Relaxed structures: Al4CO4

In Al4CO4, every Al atom was replaced by Ga or In. Each began in the structure of Al4CO4, and the atoms and the lattice relaxed within its symmetry.

Al4CO4 (Cmc21), relaxed in TPSS (VASP):
{"group": "Cmc2_1", "cell": {"a": 5.771, "b": 8.585, "c": 9.143}, "sites": [["Al", "4a", 0, 0.0622, 0.7896], ["Al", "4a", 0, 0.3978, 0.71], ["Al", "8b", 0.2292, 0.3368, 0.9997], ["C", "4a", 0, 0.195, 0.6151], ["O", "4a", 0, 0.1963, 0.9446], ["O", "4a", 0, 0.4424, 0.0893], ["O", "8b", 0.2444, 0.065, 0.3236]]}

Ga4CO4 (Cmc21), relaxed in r2SCAN (VASP):
{"group": "Cmc2_1", "cell": {"a": 5.969, "b": 8.796, "c": 9.372}, "sites": [["C", "4a", 0, 0.1968, 0.6156], ["Ga", "4a", 0, 0.0609, 0.7839], ["Ga", "4a", 0, 0.3965, 0.707], ["Ga", "8b", 0.2349, 0.3297, 0.0012], ["O", "4a", 0, 0.1882, 0.9493], ["O", "4a", 0, 0.4357, 0.0914], ["O", "8b", 0.2434, 0.0694, 0.3228]]}

Ga4CO4 (Cmc21), relaxed in TPSS (VASP):
{"group": "Cmc2_1", "cell": {"a": 6.0, "b": 8.873, "c": 9.44}, "sites": [["C", "4a", 0, 0.1967, 0.6157], ["Ga", "4a", 0, 0.0618, 0.784], ["Ga", "4a", 0, 0.3958, 0.7078], ["Ga", "8b", 0.2348, 0.3314, 0.0012], ["O", "4a", 0, 0.1909, 0.9482], ["O", "4a", 0, 0.4368, 0.0914], ["O", "8b", 0.2428, 0.0686, 0.3229]]}

In4CO4 (Cmc21), relaxed in PBEsol (VASP):
{"group": "Cmc2_1", "cell": {"a": 6.652, "b": 9.644, "c": 10.368}, "sites": [["C", "4a", 0, 0.1993, 0.6156], ["In", "4a", 0, 0.0604, 0.7799], ["In", "4a", 0, 0.3986, 0.7118], ["In", "8b", 0.2377, 0.328, 0.0021], ["O", "4a", 0, 0.1982, 0.9391], ["O", "4a", 0, 0.4307, 0.094], ["O", "8b", 0.2429, 0.0661, 0.3253]]}

In4CO4 (Cmc21), relaxed in TPSS (VASP):
{"group": "Cmc2_1", "cell": {"a": 6.717, "b": 9.789, "c": 10.486}, "sites": [["C", "4a", 0, 0.1997, 0.6156], ["In", "4a", 0, 0.0618, 0.7805], ["In", "4a", 0, 0.398, 0.7134], ["In", "8b", 0.2373, 0.3304, 0.0021], ["O", "4a", 0, 0.2026, 0.9366], ["O", "4a", 0, 0.4327, 0.094], ["O", "8b", 0.2423, 0.0648, 0.3255]]}

Ga4CO4 (Cmc21), held on the lattice of Al4CO4, relaxed in r2SCAN (VASP):
{"group": "Cmc2_1", "cell": {"a": 5.735, "b": 8.533, "c": 9.09}, "sites": [["C", "4a", 0, 0.1954, 0.617], ["Ga", "4a", 0, 0.0567, 0.7818], ["Ga", "4a", 0, 0.3959, 0.7027], ["Ga", "8b", 0.2358, 0.3208, 0.0003], ["O", "4a", 0, 0.1704, 0.9593], ["O", "4a", 0, 0.4308, 0.0925], ["O", "8b", 0.2417, 0.0784, 0.3207]]}

Ga4CO4 (Cmc21), held on the lattice of Al4CO4, relaxed in PBEsol (VASP):
{"group": "Cmc2_1", "cell": {"a": 5.762, "b": 8.551, "c": 9.122}, "sites": [["C", "4a", 0, 0.1959, 0.6166], ["Ga", "4a", 0, 0.0577, 0.7818], ["Ga", "4a", 0, 0.3964, 0.7035], ["Ga", "8b", 0.2359, 0.3221, 0.0003], ["O", "4a", 0, 0.1727, 0.9582], ["O", "4a", 0, 0.4309, 0.0928], ["O", "8b", 0.2416, 0.077, 0.3209]]}

Ga4CO4 (Cmc21), held on the lattice of Al4CO4, relaxed in TPSS (VASP):
{"group": "Cmc2_1", "cell": {"a": 5.771, "b": 8.585, "c": 9.143}, "sites": [["C", "4a", 0, 0.1959, 0.6169], ["Ga", "4a", 0, 0.0576, 0.7817], ["Ga", "4a", 0, 0.3962, 0.7034], ["Ga", "8b", 0.2359, 0.3213, 0.0001], ["O", "4a", 0, 0.1714, 0.9589], ["O", "4a", 0, 0.4305, 0.0928], ["O", "8b", 0.241, 0.0779, 0.3206]]}
